Nb3VO8 (P2/m)

The starting structure is that of NbO2 (P4_2/mnm), with 1/4 of the Nb replaced by V in one ordered arrangement.

We optimised the atoms and lattice with plane-wave PBE in VASP, keeping the symmetry. We then ran r2SCAN+rVV10 (VASP) on the result. For comparison we relaxed it with the machine-learned potential SevenNet-0.

Computing times, on virtual CPUs of a shared server
Method | k-points | One run
PBE (VASP) | 7×11×4 | 2.6 min on 12 CPUs
r2SCAN+rVV10 (VASP) | 7×11×4 | 7.9 min on 16 CPUs
SevenNet-0 | n/a | under 1 s on 1 CPU
One run is the wall time to compute the 12-atom cell from scratch, at fixed geometry with those k-points, plus any analysis of its bands, orbitals and charges, which differs between methods.

The density of states is a broadened average over interpolated bands, and can be 20% or more from the value at the Fermi level itself. PBE often misses the gap of magnetic compounds like this one. The spins were started parallel, and another order may lie lower.

The crystal is monoclinic, P2/m (No. 10), with a = 4.830 Å, b = 2.985 Å, c = 9.673 Å, β = 90.2°. Its sites are O 2m (0.292, 0, 0.397), 2n (0.206, 1/2, 0.648), 2m (0.700, 0, 0.100), 2n (0.205, 1/2, 0.147); V 1e (1/2, 1/2, 0); Nb 1h (1/2, 1/2, 1/2), 2m (0.011, 0, 0.763).

Property | Method and value
Formation energy (eV/atom) | PBE gives −2.546
Spin moment per atom (μB) | PBE gives 0.23, r2SCAN+rVV10 gives 0.25
Volume per atom (Å³) | PBE gives 11.62, SevenNet-0 gives 12.29
Bulk modulus (GPa) | SevenNet-0 gives 148
Density of states within 0.4 eV of E_F (states/eV per atom) | PBE gives 0.49, r2SCAN+rVV10 gives 0.40

It has no band gap in PBE, and the states at the Fermi level are mainly Nb d and V d.

At 0 K, SevenNet-0 finds no imaginary vibration in a supercell of 48 atoms.